Relaxed structures: Co21B6Sn2

In Co21B6Sn2, every Co atom was replaced by Fe, Ru, Rh or Ir. Each began in the structure of Co21B6Sn2, and the atoms and the lattice relaxed within its symmetry.

Co21B6Sn2 (Fm-3m), spin-polarized, relaxed in r2SCAN (VASP):
{"group": "Fm-3m", "cell": {"a": 10.514}, "sites": [["B", "24e", 0, 0, 0.2746], ["Co", "4a", 0, 0, 0], ["Co", "32f", 0.1145, 0.1145, 0.3855], ["Co", "48h", 0, 0.1702, 0.1702], ["Sn", "8c", 0.25, 0.25, 0.25]]}

Co21B6Sn2 (Fm-3m), spin-polarized, relaxed in PBEsol (GPAW):
{"group": "Fm-3m", "cell": {"a": 10.449}, "sites": [["B", "24e", 0, 0, 0.2752], ["Co", "4a", 0, 0, 0], ["Co", "32f", 0.1151, 0.1151, 0.3849], ["Co", "48h", 0, 0.1676, 0.1676], ["Sn", "8c", 0.25, 0.25, 0.25]]}

Ru21B6Sn2 (Fm-3m), relaxed in PBEsol (GPAW):
{"group": "Fm-3m", "cell": {"a": 11.274}, "sites": [["B", "24e", 0, 0, 0.2758], ["Ru", "4a", 0, 0, 0], ["Ru", "32f", 0.1181, 0.1181, 0.3819], ["Ru", "48h", 0, 0.1669, 0.1669], ["Sn", "8c", 0.25, 0.25, 0.25]]}

Rh21B6Sn2 (Fm-3m), relaxed in PBEsol (GPAW):
{"group": "Fm-3m", "cell": {"a": 11.327}, "sites": [["B", "24e", 0, 0, 0.2789], ["Rh", "4a", 0, 0, 0], ["Rh", "32f", 0.1178, 0.1178, 0.3822], ["Rh", "48h", 0, 0.1668, 0.1668], ["Sn", "8c", 0.25, 0.25, 0.25]]}

Ir21B6Sn2 (Fm-3m), relaxed in PBEsol (GPAW):
{"group": "Fm-3m", "cell": {"a": 11.433}, "sites": [["B", "24e", 0, 0, 0.279], ["Ir", "4a", 0, 0, 0], ["Ir", "32f", 0.1187, 0.1187, 0.3813], ["Ir", "48h", 0, 0.1668, 0.1668], ["Sn", "8c", 0.25, 0.25, 0.25]]}

Ru21B6Sn2 (Fm-3m), held on the lattice of Co21B6Sn2, relaxed in r2SCAN (VASP):
{"group": "Fm-3m", "cell": {"a": 10.514}, "sites": [["B", "24e", 0, 0, 0.2736], ["Ru", "4a", 0, 0, 0], ["Ru", "32f", 0.1179, 0.1179, 0.3821], ["Ru", "48h", 0, 0.1687, 0.1687], ["Sn", "8c", 0.25, 0.25, 0.25]]}

Ru21B6Sn2 (Fm-3m), held on the lattice of Co21B6Sn2, relaxed in PBEsol (GPAW):
{"group": "Fm-3m", "cell": {"a": 10.449}, "sites": [["B", "24e", 0, 0, 0.2738], ["Ru", "4a", 0, 0, 0], ["Ru", "32f", 0.118, 0.118, 0.382], ["Ru", "48h", 0, 0.1687, 0.1687], ["Sn", "8c", 0.25, 0.25, 0.25]]}
